Relaxed structures: W2Fe3Al2

In W2Fe3Al2, one Fe atom in 12 (site 1 of 3) was replaced by Mn, Ni or Zn. All runs used one cell of 28 atoms, in which the atoms and the lattice relaxed.

W2Fe3Al2 (R3m), relaxed in PBEsol (our DFT code):
{"group": "R3m", "cell": {"a": 4.037, "c": 19.61}, "sites": [["Al", "3a", 0, 0, 0.2519], ["Al", "3a", 0, 0, 0.7423], ["Fe", "3a", 0, 0, 0.123], ["Fe", "3a", 0, 0, 0.619], ["Fe", "3a", 0, 0, 0.8712], ["W", "3a", 0, 0, 0.4923], ["W", "3a", 0, 0, 0.9998]]}

W2Fe3Al2 (R3m), relaxed in vdW-DF3-opt2 (Quantum ESPRESSO):
{"group": "R3m", "cell": {"a": 4.048, "c": 19.684}, "sites": [["Al", "3a", 0, 0, 0.2518], ["Al", "3a", 0, 0, 0.7423], ["Fe", "3a", 0, 0, 0.1227], ["Fe", "3a", 0, 0, 0.6191], ["Fe", "3a", 0, 0, 0.8711], ["W", "3a", 0, 0, 0.4925], ["W", "3a", 0, 0, 0.9997]]}

W2Fe3Al2 (R3m), relaxed in CAM-B3LYP (our DFT code):
{"group": "R3m", "cell": {"a": 4.032, "c": 19.468}, "sites": [["Al", "3a", 0, 0, 0.2577], ["Al", "3a", 0, 0, 0.7478], ["Fe", "3a", 0, 0, 0.1293], ["Fe", "3a", 0, 0, 0.3813], ["Fe", "3a", 0, 0, 0.8773], ["W", "3a", 0, 0, 0.5081], ["W", "3a", 0, 0, 0.9991]]}

W2Fe3Al2 (R3m), relaxed in HSE06 (our DFT code):
{"group": "R3m", "cell": {"a": 4.037, "c": 19.472}, "sites": [["Al", "3a", 0, 0, 0.2576], ["Al", "3a", 0, 0, 0.7476], ["Fe", "3a", 0, 0, 0.1291], ["Fe", "3a", 0, 0, 0.3816], ["Fe", "3a", 0, 0, 0.8769], ["W", "3a", 0, 0, 0.5084], ["W", "3a", 0, 0, 0.9995]]}

Mn substituting for Fe (site 1 of 3) in W2Fe3Al2 (R3m), 1 in 12, spin-polarized, relaxed in PBEsol (our DFT code):
{"group": "R3m", "cell": {"a": 8.085, "c": 19.602}, "sites": [["Al", "3a", 0, 0, 0.2521], ["Al", "3a", 0, 0, 0.7425], ["Al", "9b", 0.0005, 0.5002, 0.7422], ["Al", "9b", 0.1669, 0.3337, 0.5853], ["Fe", "3a", 0, 0, 0.6192], ["Fe", "3a", 0, 0, 0.8712], ["Fe", "9b", 0.0005, 0.5003, 0.1228], ["Fe", "9b", 0.167, 0.3341, 0.2046], ["Fe", "9b", 0.1671, 0.3342, 0.9522], ["Mn", "3a", 0, 0, 0.1231], ["W", "3a", 0, 0, 0.0003], ["W", "3a", 0, 0, 0.4924], ["W", "9b", 0.0001, 0.5001, 0.9996], ["W", "9b", 0.1668, 0.3336, 0.8255]]}

Mn substituting for Fe (site 1 of 3) in W2Fe3Al2 (R3m), 1 in 12, spin-polarized, relaxed in r2SCAN (our DFT code) (doubtful):
{"group": "R3m", "cell": {"a": 8.117, "c": 19.693}, "sites": [["Al", "3a", 0, 0, 0.251], ["Al", "3a", 0, 0, 0.7415], ["Al", "9b", 0.0003, 0.5002, 0.2521], ["Al", "9b", 0.1672, 0.3344, 0.0758], ["Fe", "3a", 0, 0, 0.6193], ["Fe", "3a", 0, 0, 0.8711], ["Fe", "9b", 0.0002, 0.5001, 0.1232], ["Fe", "9b", 0.167, 0.334, 0.2047], ["Fe", "9b", 0.167, 0.334, 0.9523], ["Mn", "3a", 0, 0, 0.122], ["W", "3a", 0, 0, 0.0018], ["W", "3a", 0, 0, 0.4922], ["W", "9b", 0.0014, 0.5007, 0.9998], ["W", "9b", 0.1674, 0.3348, 0.8251]]}

Ni substituting for Fe (site 1 of 3) in W2Fe3Al2 (R3m), 1 in 12, spin-polarized, relaxed in PBEsol (our DFT code):
{"group": "R3m", "cell": {"a": 8.083, "c": 19.652}, "sites": [["Al", "3a", 0, 0, 0.2516], ["Al", "3a", 0, 0, 0.7423], ["Al", "9b", 0.0016, 0.5008, 0.2522], ["Al", "9b", 0.1671, 0.3343, 0.0757], ["Fe", "3a", 0, 0, 0.6195], ["Fe", "3a", 0, 0, 0.871], ["Fe", "9b", 0.0001, 0.5, 0.8712], ["Fe", "9b", 0.0002, 0.5001, 0.1229], ["Fe", "9b", 0.0005, 0.5003, 0.6187], ["Ni", "3a", 0, 0, 0.1223], ["W", "3a", 0, 0, 0.493], ["W", "3a", 0, 0, 0.9969], ["W", "9b", 0.0035, 0.5018, 0.4932], ["W", "9b", 0.167, 0.3339, 0.3331]]}

Zn substituting for Fe (site 1 of 3) in W2Fe3Al2 (R3m), 1 in 12, relaxed in PBEsol (our DFT code):
{"group": "R3m", "cell": {"a": 8.106, "c": 19.735}, "sites": [["Al", "3a", 0, 0, 0.2535], ["Al", "3a", 0, 0, 0.7423], ["Al", "9b", 0.0023, 0.5011, 0.2523], ["Al", "9b", 0.1689, 0.3379, 0.075], ["Fe", "3a", 0, 0, 0.6201], ["Fe", "3a", 0, 0, 0.8712], ["Fe", "9b", 0.0014, 0.5007, 0.1226], ["Fe", "9b", 0.002, 0.501, 0.8709], ["Fe", "9b", 0.1669, 0.3339, 0.9517], ["W", "3a", 0, 0, 0.494], ["W", "3a", 0, 0, 0.9967], ["W", "9b", 0.009, 0.5045, 0.4939], ["W", "9b", 0.1675, 0.335, 0.3328], ["Zn", "3a", 0, 0, 0.1226]]}

Zn substituting for Fe (site 1 of 3) in W2Fe3Al2 (R3m), 1 in 12, relaxed in vdW-DF3-opt2 (Quantum ESPRESSO):
{"group": "R3m", "cell": {"a": 8.128, "c": 19.816}, "sites": [["Al", "3a", 0, 0, 0.2532], ["Al", "3a", 0, 0, 0.7423], ["Al", "9b", 0.0025, 0.5012, 0.2522], ["Al", "9b", 0.169, 0.338, 0.075], ["Fe", "3a", 0, 0, 0.6203], ["Fe", "3a", 0, 0, 0.8711], ["Fe", "9b", 0.0015, 0.5007, 0.1224], ["Fe", "9b", 0.002, 0.501, 0.8709], ["Fe", "9b", 0.1669, 0.3338, 0.9518], ["W", "3a", 0, 0, 0.4942], ["W", "3a", 0, 0, 0.9963], ["W", "9b", 0.009, 0.5045, 0.4942], ["W", "9b", 0.1675, 0.335, 0.3328], ["Zn", "3a", 0, 0, 0.122]]}

Zn substituting for Fe (site 1 of 3) in W2Fe3Al2 (R3m), 1 in 12, relaxed in r2SCAN (our DFT code):
{"group": "R3m", "cell": {"a": 8.125, "c": 19.78}, "sites": [["Al", "3a", 0, 0, 0.253], ["Al", "3a", 0, 0, 0.7423], ["Al", "9b", 0.0022, 0.5011, 0.2521], ["Al", "9b", 0.1687, 0.3374, 0.0751], ["Fe", "3a", 0, 0, 0.6201], ["Fe", "3a", 0, 0, 0.871], ["Fe", "9b", 0.0013, 0.5007, 0.1228], ["Fe", "9b", 0.0014, 0.5007, 0.871], ["Fe", "9b", 0.167, 0.334, 0.9518], ["W", "3a", 0, 0, 0.4937], ["W", "3a", 0, 0, 0.9968], ["W", "9b", 0.0084, 0.5042, 0.4938], ["W", "9b", 0.1673, 0.3347, 0.333], ["Zn", "3a", 0, 0, 0.1223]]}

Zn substituting for Fe (site 1 of 3) in W2Fe3Al2 (R3m), 1 in 12, relaxed in HSE06 (our DFT code):
{"group": "R3m", "cell": {"a": 8.088, "c": 19.655}, "sites": [["Al", "3a", 0, 0, 0.2545], ["Al", "3a", 0, 0, 0.7416], ["Al", "9b", 0.0022, 0.5011, 0.2526], ["Al", "9b", 0.1687, 0.3373, 0.0745], ["Fe", "3a", 0, 0, 0.6194], ["Fe", "3a", 0, 0, 0.8704], ["Fe", "9b", 0.0009, 0.5004, 0.8709], ["Fe", "9b", 0.0013, 0.5007, 0.123], ["Fe", "9b", 0.1671, 0.3343, 0.9513], ["W", "3a", 0, 0, 0.4927], ["W", "3a", 0, 0, 0.9975], ["W", "9b", 0.0091, 0.5045, 0.4935], ["W", "9b", 0.1674, 0.3349, 0.3334], ["Zn", "3a", 0, 0, 0.1237]]}
